Monoclinic Ru2CuCo from first principles

This crystal was derived from Ru2RhCo (P2/m; itself made from Rh by substitution) by replacing Rh by Cu.

Method
The geometry is from LDA (Quantum ESPRESSO, 45 Ry cutoff) under symmetry constraints. Values from the machine-learned potential MACE-MPA-0 and PBEsol (VASP) follow a separate relaxation.

Computing times, on virtual CPUs of a shared server
Method | k-points | One run
LDA (Quantum ESPRESSO) | 9×15×9 | 2.3 min on 16 CPUs
PBEsol (VASP) | 9×15×9 | not given
MACE-MPA-0 | n/a | under 1 s on 1 CPU
One run is the wall time to compute the 4-atom cell from scratch, at fixed geometry with those k-points, plus any analysis of its bands, orbitals and charges, which differs between methods.

The density of states is a broadened average over interpolated bands, and can be 20% or more from the value at the Fermi level itself. The Fermi velocity is from interpolated bands, which at times puts it 10 to 20% too low. The spins were started parallel, and another order may lie lower.

Structure
The crystal is monoclinic (P2/m). Its primitive cell in POSCAR format:
Ru2CuCo
1.0
4.4838 0 -0.0132
0 2.579 0
-1.498 0 4.1434
Co Ru Cu
1 2 1
Direct
0.5 0.5 0
0 0.5 0.5
0.5 0 0.5
0 0 0

Properties
Property | LDA | MACE-MPA-0 | PBEsol
Formation energy (eV/atom) | 0.313 | 0.294 | 0.306
Spin moment per atom (μB) | 0.36 | n/a | 0.40
Volume per atom (Å³) | 11.97 | 12.89 | 12.24
Bulk modulus (GPa) | n/a | 234 | n/a
Density of states at E_F (states/eV per atom) | 1.34 | n/a | 1.35
Mean Fermi velocity (10⁵ m/s) | 3.1 | n/a | 3.1

It has no band gap in LDA, and the states at the Fermi level are mainly Ru d and Co d. In VASP, LDA gives a spin moment per atom of 0.28 μB.

Stability
At 0 K, MACE-MPA-0 finds no imaginary vibration in a supercell of 64 atoms. In LDA it is unstable against its elements.